Relaxed structures: HfZr2TiO8

One point defect at a time was put into HfZr2TiO8: O vacancy (site 4 of 8); O vacancy (site 5 of 8); Zr vacancy (site 1 of 2). The perfect cell has 24 atoms. Its lattice was held, and the atoms relaxed.

A neutral O vacancy (site 4 of 8) in HfZr2TiO8 (Pm), 24-atom cell, relaxed in PBE:
23
Lattice="5.5865 -3.3537 0.2529 -5.5865 -3.3537 -0.2529 -0.2953 3.3537 -6.4739" pbc="T T T"
O -4.979 0 -6.459
O 0.586 0 -5.986
Hf -1.622 0 -5.842
Hf 4.014 0 -5.668
O -3.206 -1.58 -5.591
O 2.381 -1.773 -5.338
O -0.229 -1.719 -4.347
O -0.229 1.719 -4.347
O -2.281 -3.354 -3.922
Zr 1.167 -3.354 -3.893
O -2.29 0 -3.861
Zr 1.177 0 -3.826
O -3.777 -1.738 -2.627
Zr -1.547 -1.668 -2.578
O -0.235 -3.354 -2.378
O 1.81 -1.616 -2.374
O -0.26 0 -2.402
Zr 4.039 -1.685 -2.325
O 2.986 -3.354 -0.846
O -0.703 -4.99 -0.521
Ti 1.455 -4.972 -0.453
O -0.703 -1.718 -0.521
Ti 1.455 -1.735 -0.453

A neutral O vacancy (site 5 of 8) in HfZr2TiO8 (Pm), 24-atom cell, relaxed in PBE:
23
Lattice="5.5865 -3.3537 0.2529 -5.5865 -3.3537 -0.2529 -0.2953 3.3537 -6.4739" pbc="T T T"
O -5.075 0.032 -6.378
O 0.511 -0.032 -6.125
Hf -1.595 -0.013 -5.876
Hf 3.991 0.013 -5.623
O -3.25 -1.677 -5.507
O 2.343 -1.677 -5.386
O -0.255 -1.677 -4.301
O -0.216 1.677 -4.343
O -2.271 -3.367 -3.9
Zr 1.175 -3.375 -3.867
O -2.271 0.013 -3.9
Zr 1.175 0.021 -3.867
O -3.703 -1.677 -2.621
Zr -1.501 -1.677 -2.565
O 1.711 -1.677 -2.466
O -0.22 -3.436 -2.326
Zr 3.983 -1.677 -2.335
O -0.22 0.083 -2.326
O -2.506 -3.626 -1.103
O 3.081 -3.081 -0.85
Ti 1.407 -5.03 -0.479
O -0.719 -1.677 -0.539
Ti 1.508 -1.677 -0.502

A neutral Zr vacancy (site 1 of 2) in HfZr2TiO8 (Pm), 24-atom cell, spin-polarized, relaxed in PBE:
23
Lattice="5.5865 -3.3537 0.2529 -5.5865 -3.3537 -0.2529 -0.2953 3.3537 -6.4739" pbc="T T T"
O -4.972 0 -6.369
O 0.622 0 -6.098
Hf -1.509 0 -5.859
O -3.119 -1.523 -5.593
Hf 3.987 0 -5.506
O 2.468 -1.83 -5.34
O -0.52 -1.913 -4.447
O -0.52 1.913 -4.447
Zr 1.239 -3.354 -3.948
O -2.354 -3.354 -3.757
O -2.212 0 -3.832
O -0.3 -3.354 -2.521
Zr -1.631 -1.672 -2.535
O -3.833 -1.514 -2.517
O -0.249 0 -2.542
O 1.753 -1.839 -2.264
Zr 3.956 -1.682 -2.282
O -2.473 -3.354 -1.165
O 3.126 -3.354 -0.822
O -0.575 -5.052 -0.585
O -0.575 -1.655 -0.585
Ti 1.491 -4.997 -0.402
Ti 1.491 -1.711 -0.402
